Crystal record: Mo2RuNiSi2 (Ima2)

Mo2RuNiSi2 was built from Mo2RuNiSi2 (R3m; itself made from NiSi2 by substitution) by rearranging the Ni and Ru atoms into a pattern of space group Ima2.

The geometry is from r2SCAN (VASP, 450 eV cutoff) under symmetry constraints. Values from the machine-learned potential MACE-MPA-0 follow a separate relaxation.

Computing times, on virtual CPUs of a shared Intel Xeon server
Method | k-points | One run
r2SCAN (VASP) | 5×5×5 | not given
MACE-MPA-0 | n/a | under 1 s on 1 CPU
PBEsol+DMFT (w2dynamics) | 6×6×6 | 38 min on 16 CPUs
One run is the wall time to compute the 24-atom cell from scratch, at fixed geometry with those k-points, plus any analysis of its bands, orbitals and charges, which differs between methods. DMFT's k-points and times are for primitive cells, which can have fewer atoms, and one run covers its bands and all the iterations of its loop.

The properties listed below are for a state with no moment on Ni. The density of states is a broadened average over interpolated bands, and can be 20% or more from the value at the Fermi level itself.

Orthorhombic, Ima2 (No. 46), with a = 8.029 Å, b = 8.028 Å, c = 11.328 Å
Si 8c (0.006, 0.259, 0.1206), 4b (1/4, 0.491, 0.3669), 4b (1/4, 0.002, 0.3766)
Ni 4a (0, 0, 0.4945), 4b (1/4, 0.246, 0.2472)
Ru 4b (1/4, 0.750, 0.2464), 4a (0, 0, 0.9966)
Mo 4b (1/4, 0.494, 0.1192), 8c (0.005, 0.246, 0.3710), 4b (1/4, 0.006, 0.1236)

At 0 K, MACE-MPA-0 finds no imaginary vibration at the zone centre. In r2SCAN another ordering, of space group F-43m, lies 7 meV/atom lower.

Property | r2SCAN | MACE-MPA-0
Formation energy (eV/atom) | −0.107 | −0.091
Volume per atom (Å³) | 15.21 | 15.58
Bulk modulus (GPa) | n/a | 204
Density of states within 0.4 eV of E_F (states/eV per atom) | 0.86 | n/a

It has no band gap in r2SCAN, and the states at the Fermi level are mainly Mo d. Dynamical mean-field theory (PBEsol+DMFT in w2dynamics; U = 3.2 eV and J = 0.53 eV on Mo d; U = 8.5 eV and J = 0.93 eV on Ni d; U = 4.7 eV and J = 0.62 eV on Ru d) describes the paramagnet at 600 K. Such results depend on U and J. The paramagnet is a Fermi liquid. It has a mass enhancement of 1.2 and no large unscreened d moment.